Relaxed structures: Ga2AlAs3

Films of Ga2AlAs3 were cut with (010) or (110) faces. Each has the bulk's composition, and bare surfaces. Indices refer to the conventional cell of the ordered crystal (Cmc21). On the hexagonal axes of the simpler crystal in which Al and Ga aren't told apart, (010) is of the type {10-10} and (110) is of the type {21-30}. The in-plane lattice was held at the bulk's, and all atoms relaxed.

Ga2AlAs3 (Cmc21), relaxed in PBEsol (GPAW):
{"group": "Cmc2_1", "cell": {"a": 4.012, "b": 20.829, "c": 6.603}, "sites": [["Al", "4a", 0, 0.2775, 0.0002], ["As", "4a", 0, 0.0556, 0.1258], ["As", "4a", 0, 0.2775, 0.6267], ["As", "4a", 0, 0.3886, 0.1255], ["Ga", "4a", 0, 0.0555, 0.5002], ["Ga", "4a", 0, 0.3889, 0.4997]]}

The (010) surface of Ga2AlAs3 (Cmc21), 10.4 Å film, relaxed in r2SCAN (VASP):
12
Lattice="6.5885 0 0 0 3.9979 0 0 0 21.0981" pbc="T T F"
As 4.048 3.997 6.253
Ga 6.274 3.997 7.03
Ga 3.454 1.998 7.566
As 0.919 1.998 7.662
As 4.193 1.998 9.942
Al 0.074 1.998 10.013
Al 3.368 3.997 11.085
As 0.899 3.997 11.156
As 4.213 3.997 13.436
Ga 0.159 3.997 13.532
Ga 2.979 1.998 14.068
As 0.754 1.998 14.845

The (010) surface of Ga2AlAs3 (Cmc21), 10.4 Å film, relaxed in PBEsol (GPAW):
12
Lattice="6.602 0 0 0 4.0122 0 0 0 21.0981" pbc="T T F"
As 4.039 4.011 6.222
Ga 6.268 4.011 7.049
Ga 3.476 2.005 7.562
As 0.929 2.005 7.66
As 4.207 2.005 9.941
Al 0.081 2.005 10.008
Al 3.382 4.011 11.09
As 0.906 4.011 11.157
As 4.231 4.011 13.438
Ga 0.175 4.011 13.536
Ga 2.967 2.005 14.049
As 0.738 2.005 14.876

The (110) surface of Ga2AlAs3 (Cmc21), 11.8 Å film, relaxed in r2SCAN (VASP):
36
Lattice="6.5885 0 0 0 10.5737 0 0 0 23.9451" pbc="T T F"
As 0.815 1.788 6.318
As 4.123 4.281 6.779
Ga 3.055 2.157 7.058
Al 6.376 3.682 7.367
As 0.776 8.606 7.568
Ga 0.143 0.321 8.192
As 4.211 0.376 8.263
Ga 3.014 8.851 8.298
Al 3.362 4.882 9.033
As 0.884 4.939 9.132
Ga 0.072 7.265 9.483
As 4.179 7.154 9.566
As 0.876 1.138 10.424
Ga 3.347 1.139 10.486
Al 0.066 3.413 10.898
As 4.185 3.423 10.856
As 0.877 7.932 11.724
Ga 3.347 7.916 11.777
Ga 0.053 10.206 12.169
As 4.171 10.19 12.221
Al 3.36 4.135 13.047
As 0.891 4.125 13.089
Ga 0.053 6.409 13.459
As 4.171 6.41 13.521
As 0.885 0.393 14.379
Ga 3.366 0.283 14.462
As 4.178 2.609 14.813
Al 0.067 2.665 14.912
Ga 6.309 9.27 15.647
As 0.917 7.171 15.682
Ga 3.438 7.227 15.753
As 4.071 9.515 16.377
Al 3.081 3.866 16.578
Ga 6.349 5.391 16.888
As 0.829 3.267 17.167
As 4.109 5.76 17.627

The (110) surface of Ga2AlAs3 (Cmc21), 11.8 Å film, relaxed in PBEsol (GPAW):
36
Lattice="6.602 0 0 0 10.6045 0 0 0 23.9451" pbc="T T F"
As 0.803 1.783 6.296
As 4.128 4.299 6.755
Ga 3.046 2.17 7.083
Al 6.37 3.658 7.401
As 0.76 8.626 7.528
Ga 0.157 0.318 8.192
As 4.228 0.376 8.266
Ga 3 8.882 8.31
Al 3.374 4.883 9.021
As 0.891 4.961 9.129
Ga 0.075 7.299 9.473
As 4.188 7.163 9.556
As 0.884 1.146 10.421
Ga 3.365 1.143 10.487
Al 0.077 3.429 10.894
As 4.204 3.437 10.852
As 0.885 7.96 11.718
Ga 3.363 7.935 11.77
Ga 0.062 10.239 12.176
As 4.186 10.215 12.227
As 0.903 4.133 13.093
Al 3.378 4.141 13.051
Ga 0.064 6.427 13.458
As 4.185 6.424 13.524
As 0.887 0.407 14.389
Ga 3.376 0.271 14.473
As 4.192 2.608 14.816
Al 0.073 2.687 14.924
Ga 6.301 9.293 15.635
As 0.927 7.194 15.679
Ga 3.458 7.252 15.753
As 4.061 9.548 16.417
Al 3.069 3.912 16.544
Ga 6.347 5.4 16.862
As 0.827 3.271 17.19
As 4.104 5.787 17.649
